Relaxed structures: Pd2Si

In Pd2Si, one Pd atom in 18 (4-fold site) was replaced by Co, Pt or Au. All runs used one cell of 27 atoms, in which the atoms and the lattice relaxed.

Co substituting for Pd (4-fold site) in Pd2Si (P31m), 1 in 18, relaxed in r2SCAN:
27
Lattice="-3.2373 -5.5519 3.5288 6.4267 0.0276 3.5288 -3.1869 5.5199 3.5241" pbc="T T T"
Si -0.045 0.078 0.051
Pd -0.896 -1.437 1.766
Pd 1.693 0.058 1.766
Co -0.819 1.419 1.766
Pd -2.081 -3.321 3.502
Pd 1.226 -2.124 3.489
Pd -2.552 0.126 3.543
Si -0.07 0.122 3.483
Pd 3.917 0.142 3.502
Pd 1.167 2.273 3.543
Pd -1.905 3.299 3.593
Si -0.014 -3.688 5.172
Si 3.201 -1.831 5.172
Pd -0.864 -1.471 5.241
Pd 1.706 0.012 5.241
Si -3.269 -2.004 5.31
Pd -4.723 -0.086 5.342
Si 3.37 1.829 5.31
Pd 2.436 4.047 5.342
Pd -0.835 1.447 5.398
Si -3.224 1.81 5.371
Si 0.044 3.697 5.371
Pd 1.294 -2.242 7.032
Pd -2.527 -0.143 7.074
Si 0.058 -0.101 7.051
Pd 1.388 2.117 7.074
Pd -0.833 1.443 8.708

Co substituting for Pd (4-fold site) in Pd2Si (P31m), 1 in 18, relaxed in PBEsol:
27
Lattice="-3.2238 -5.5418 3.4817 6.4112 0.021 3.4817 -3.1853 5.5172 3.478" pbc="T T T"
Pd -0.891 -1.433 1.738
Pd 1.687 0.055 1.738
Co -0.825 1.428 1.744
Pd 1.225 -2.122 3.44
Si -0.07 0.121 3.437
Pd -2.07 -3.313 3.453
Pd -2.55 0.1 3.496
Pd 3.904 0.136 3.453
Pd 1.189 2.259 3.496
Pd -1.901 3.293 3.547
Si -0.015 -3.68 5.109
Si 3.195 -1.827 5.109
Si -3.256 -1.985 5.24
Pd -0.859 -1.467 5.169
Pd 1.7 0.01 5.169
Si 3.347 1.828 5.24
Pd -4.714 -0.077 5.276
Pd -0.836 1.447 5.327
Si -3.217 1.813 5.306
Si 0.038 3.693 5.306
Pd 2.423 4.044 5.276
Pd 1.293 -2.24 6.936
Si 3.139 -5.438 7.01
Pd -2.522 -0.147 6.979
Si 0.058 -0.101 6.958
Pd 1.388 2.111 6.979
Pd -0.836 1.448 8.586

Co substituting for Pd (4-fold site) in Pd2Si (P31m), 1 in 18, relaxed in r2SCAN+rVV10:
27
Lattice="-3.2282 -5.5421 3.5056 6.4137 0.0247 3.5056 -3.1832 5.5135 3.5014" pbc="T T T"
Pd -0.894 -1.432 1.752
Pd 1.687 0.058 1.752
Co -0.821 1.421 1.755
Pd -2.074 -3.313 3.477
Pd 1.225 -2.121 3.463
Pd -2.55 0.115 3.521
Si -0.071 0.123 3.46
Pd 3.906 0.14 3.477
Pd 1.176 2.266 3.521
Pd -1.901 3.293 3.573
Si -0.015 -3.681 5.138
Si 3.195 -1.828 5.138
Pd -0.86 -1.467 5.205
Pd 1.701 0.011 5.205
Si -3.261 -1.995 5.276
Pd -4.715 -0.082 5.31
Si -3.218 1.81 5.341
Si 3.358 1.826 5.276
Si 0.042 3.692 5.341
Pd 2.429 4.042 5.31
Pd -0.834 1.444 5.364
Pd 1.293 -2.24 6.984
Pd -2.523 -0.147 7.027
Si 0.059 -0.103 7.005
Pd 1.389 2.112 7.027
Si 3.138 -5.436 7.061
Pd -0.833 1.443 8.647

Co substituting for Pd (4-fold site) in Pd2Si (P31m), 1 in 18, relaxed in HSE06:
27
Lattice="-3.2306 -5.5513 3.4962 6.4229 0.0221 3.4962 -3.1891 5.5237 3.4903" pbc="T T T"
Si -0.053 0.092 0.06
Pd -0.893 -1.441 1.748
Pd 1.695 0.053 1.748
Co -0.825 1.428 1.751
Si -0.075 0.13 3.438
Pd -2.061 -3.326 3.472
Pd 1.231 -2.133 3.456
Pd -2.556 0.097 3.504
Pd 3.911 0.122 3.472
Pd 1.194 2.262 3.504
Pd -1.905 3.299 3.559
Si -0.015 -3.685 5.133
Si 3.199 -1.829 5.133
Pd -0.862 -1.468 5.19
Pd 1.702 0.012 5.19
Si -3.27 -2.01 5.267
Pd -4.72 -0.081 5.294
Pd -0.836 1.447 5.335
Si -3.222 1.811 5.311
Si 3.376 1.826 5.267
Si 0.042 3.696 5.311
Pd 2.43 4.047 5.294
Pd 1.292 -2.237 6.966
Pd -2.526 -0.13 7.008
Si 0.056 -0.096 6.987
Pd 1.376 2.122 7.008
Pd -0.837 1.449 8.634

Pt substituting for Pd (4-fold site) in Pd2Si (P31m), 1 in 18, relaxed in r2SCAN:
27
Lattice="-3.2144 -5.5888 3.5308 6.4472 -0.0107 3.5308 -3.2326 5.5991 3.5304" pbc="T T T"
Si -0.009 0.016 0.013
Pd -0.865 -1.472 1.777
Pd 1.708 0.013 1.777
Pt -0.869 1.505 1.767
Pd -1.923 -3.407 3.512
Pd 1.264 -2.19 3.523
Pd -2.559 -0.01 3.548
Si -0.02 0.035 3.527
Pd 3.912 -0.038 3.512
Pd 1.288 2.211 3.548
Pd -1.966 3.405 3.587
Pd 2.38 -4.122 5.265
Si 0.01 -3.719 5.27
Si -3.225 -1.861 5.289
Si 3.215 -1.868 5.27
Pd -0.855 -1.472 5.277
Pd -4.751 -0.011 5.307
Pd 1.702 0.005 5.277
Pd -0.856 1.483 5.328
Si -3.236 1.87 5.315
Si 3.224 1.862 5.289
Si -0.002 3.737 5.315
Pd 2.385 4.11 5.307
Pd 1.268 -2.197 7.017
Pd -2.541 -0.052 7.067
Si 0.009 -0.016 7.057
Pd 1.315 2.175 7.067

Pt substituting for Pd (4-fold site) in Pd2Si (P31m), 1 in 18, relaxed in PBEsol:
27
Lattice="-3.2153 -5.5792 3.4845 6.4394 -0.005 3.4845 -3.2239 5.584 3.4842" pbc="T T T"
Si -0.007 0.011 0.009
Pt -0.866 1.499 1.746
Pd -0.864 -1.474 1.752
Pd 1.708 0.012 1.752
Pd -1.938 -3.394 3.468
Pd 1.262 -2.186 3.477
Pd -2.553 -0.005 3.5
Si -0.015 0.026 3.484
Pd 3.908 -0.018 3.468
Pd 1.281 2.209 3.5
Pd -1.959 3.393 3.534
Pd 2.373 -4.11 5.196
Si 0.006 -3.715 5.203
Si -3.22 -1.857 5.22
Si 3.214 -1.863 5.203
Pd -0.855 -1.474 5.21
Pd -4.743 -0.013 5.236
Pd 1.704 0.003 5.21
Si -3.228 1.861 5.246
Si 3.218 1.86 5.22
Si 0.003 3.726 5.246
Pd 2.382 4.101 5.236
Pd -0.854 1.478 5.256
Pd 1.267 -2.194 6.93
Pd -2.538 -0.042 6.973
Si 0.009 -0.016 6.964
Pd 1.305 2.177 6.973

Pt substituting for Pd (4-fold site) in Pd2Si (P31m), 1 in 18, relaxed in r2SCAN+rVV10:
27
Lattice="-3.2111 -5.5788 3.5098 6.437 -0.0085 3.5098 -3.2256 5.587 3.5094" pbc="T T T"
Si -0.009 0.015 0.012
Pd -0.863 -1.47 1.766
Pd 1.704 0.013 1.766
Pt -0.866 1.5 1.757
Pd -1.925 -3.397 3.491
Pd 1.262 -2.186 3.503
Pd -2.556 -0.009 3.527
Si -0.019 0.033 3.507
Pd 3.905 -0.031 3.491
Pd 1.285 2.209 3.527
Pd -1.961 3.396 3.564
Pd 2.375 -4.114 5.234
Si 0.008 -3.713 5.239
Si 3.211 -1.864 5.239
Pd -0.854 -1.47 5.246
Pd 1.7 0.005 5.246
Si -3.219 -1.858 5.258
Pd -4.744 -0.012 5.275
Pd -0.854 1.479 5.296
Si -3.229 1.864 5.284
Si 3.219 1.859 5.258
Si 0 3.729 5.284
Pd 2.382 4.103 5.275
Pd 1.267 -2.194 6.976
Pd -2.538 -0.048 7.024
Si 0.009 -0.016 7.015
Pd 1.311 2.174 7.024

Pt substituting for Pd (4-fold site) in Pd2Si (P31m), 1 in 18, relaxed in HSE06:
27
Lattice="-3.2209 -5.5937 3.4929 6.4548 -0.0075 3.4929 -3.2335 5.6006 3.4923" pbc="T T T"
Si -0.008 0.014 0.011
Pd -0.866 -1.475 1.756
Pd 1.711 0.012 1.756
Pt -0.867 1.502 1.751
Pd -1.938 -3.401 3.476
Pd 1.267 -2.194 3.486
Pd -2.562 -0.012 3.509
Si -0.018 0.031 3.492
Pd 3.914 -0.022 3.476
Pd 1.292 2.213 3.509
Pd -1.963 3.399 3.544
Pd 2.38 -4.123 5.209
Si 0.007 -3.722 5.21
Si -3.228 -1.866 5.235
Si 3.22 -1.867 5.21
Pd -0.857 -1.475 5.223
Pd -4.755 -0.013 5.25
Pd 1.706 0.004 5.223
Si 3.23 1.862 5.235
Pd 2.389 4.111 5.25
Pd -0.856 1.483 5.269
Si -3.239 1.869 5.257
Si 0.001 3.74 5.257
Pd 1.272 -2.204 6.945
Pd -2.547 -0.04 6.99
Si 0.01 -0.017 6.982
Pd 1.308 2.186 6.99

Au substituting for Pd (4-fold site) in Pd2Si (P31m), 1 in 18, relaxed in r2SCAN:
27
Lattice="-3.2359 -5.6323 3.4966 6.4957 -0.0137 3.4966 -3.259 5.6447 3.4952" pbc="T T T"
Pd -0.839 -1.504 1.748
Pd 1.723 -0.025 1.748
Au -0.883 1.53 1.745
Pd -1.928 -3.437 3.506
Pd 1.293 -2.239 3.511
Si 0.035 -0.061 3.526
Pd -2.532 -0.04 3.49
Pd 3.941 -0.048 3.506
Pd 1.301 2.173 3.49
Pd -1.984 3.436 3.476
Si -3.22 -1.785 5.239
Pd -4.775 0.037 5.214
Pd -0.864 1.496 5.214
Si -3.244 1.894 5.236
Si 3.156 1.896 5.239
Si -0.018 3.757 5.236
Pd 2.356 4.154 5.214
Pd 2.397 -4.151 5.274
Si 0.011 -3.768 5.268
Si 3.257 -1.893 5.268
Pd -0.852 -1.5 5.271
Pd 1.725 -0.013 5.271
Pd 1.276 -2.21 6.997
Si -0.019 0.033 6.99
Pd -2.559 0.054 6.985
Pd 1.233 2.243 6.985
Si 0.025 -0.042 10.458

Au substituting for Pd (4-fold site) in Pd2Si (P31m), 1 in 18, relaxed in PBEsol:
27
Lattice="-3.2402 -5.6307 3.4388 6.4964 -0.0093 3.4388 -3.2558 5.6392 3.4379" pbc="T T T"
Pd -0.843 -1.512 1.72
Pd 1.731 -0.026 1.72
Au -0.884 1.531 1.711
Pd -2.528 -0.026 3.428
Pd 1.286 2.177 3.428
Pd -1.982 3.434 3.413
Pd -1.936 -3.436 3.452
Pd 1.291 -2.237 3.455
Si 0.035 -0.061 3.467
Pd 3.944 -0.041 3.452
Pd -4.767 0.034 5.127
Pd -0.866 1.499 5.127
Si -3.242 1.889 5.145
Si -0.014 3.752 5.145
Pd 2.354 4.145 5.127
Pd 2.392 -4.143 5.192
Si 0.009 -3.766 5.184
Si 3.257 -1.891 5.184
Si -3.219 -1.789 5.155
Pd -0.856 -1.505 5.185
Pd 1.731 -0.011 5.185
Si 3.158 1.893 5.155
Pd 1.273 -2.206 6.885
Si -0.02 0.034 6.876
Pd -2.556 0.056 6.872
Pd 1.229 2.242 6.872
Si 0.027 -0.046 10.285

Au substituting for Pd (4-fold site) in Pd2Si (P31m), 1 in 18, relaxed in r2SCAN+rVV10:
27
Lattice="-3.2352 -5.623 3.4728 6.4873 -0.0097 3.4728 -3.2517 5.632 3.472" pbc="T T T"
Pd -0.84 -1.503 1.736
Pd 1.721 -0.024 1.736
Au -0.88 1.524 1.732
Pd -1.932 -3.428 3.483
Pd 1.29 -2.234 3.487
Si 0.034 -0.06 3.502
Pd -2.53 -0.032 3.466
Pd 3.935 -0.041 3.483
Pd 1.293 2.176 3.466
Pd -1.978 3.426 3.451
Pd 2.391 -4.142 5.238
Si 0.009 -3.761 5.23
Si 3.252 -1.889 5.23
Si -3.216 -1.787 5.204
Pd -0.852 -1.498 5.235
Pd -4.768 0.033 5.18
Pd 1.723 -0.012 5.235
Pd -0.862 1.493 5.181
Si -3.239 1.887 5.201
Si 3.155 1.892 5.204
Si -0.015 3.749 5.201
Pd 2.355 4.146 5.18
Si -0.019 0.033 6.943
Pd -2.557 0.052 6.939
Pd 1.233 2.24 6.939
Pd 1.274 -2.207 6.951
Si 0.025 -0.043 10.387

Au substituting for Pd (4-fold site) in Pd2Si (P31m), 1 in 18, relaxed in HSE06:
27
Lattice="-3.2495 -5.6462 3.4476 6.5145 -0.009 3.4476 -3.2646 5.6545 3.4468" pbc="T T T"
Pd -0.842 -1.512 1.723
Pd 1.73 -0.027 1.723
Au -0.881 1.527 1.717
Pd -2.541 -0.029 3.438
Pd 1.295 2.186 3.438
Pd -1.985 3.438 3.418
Pd -1.941 -3.438 3.461
Pd 1.296 -2.245 3.465
Si 0.039 -0.067 3.481
Pd 3.948 -0.038 3.461
Pd -4.783 0.035 5.139
Pd -0.868 1.503 5.14
Pd 2.361 4.159 5.139
Pd 2.4 -4.157 5.205
Si 0.008 -3.777 5.196
Si 3.267 -1.896 5.196
Si -3.226 -1.789 5.163
Pd -0.856 -1.505 5.201
Pd 1.731 -0.011 5.201
Si -3.252 1.896 5.164
Si 3.162 1.899 5.163
Si -0.015 3.764 5.164
Pd 1.281 -2.219 6.905
Si -0.022 0.038 6.893
Pd -2.568 0.055 6.888
Pd 1.236 2.252 6.888
Si 0.03 -0.052 10.305
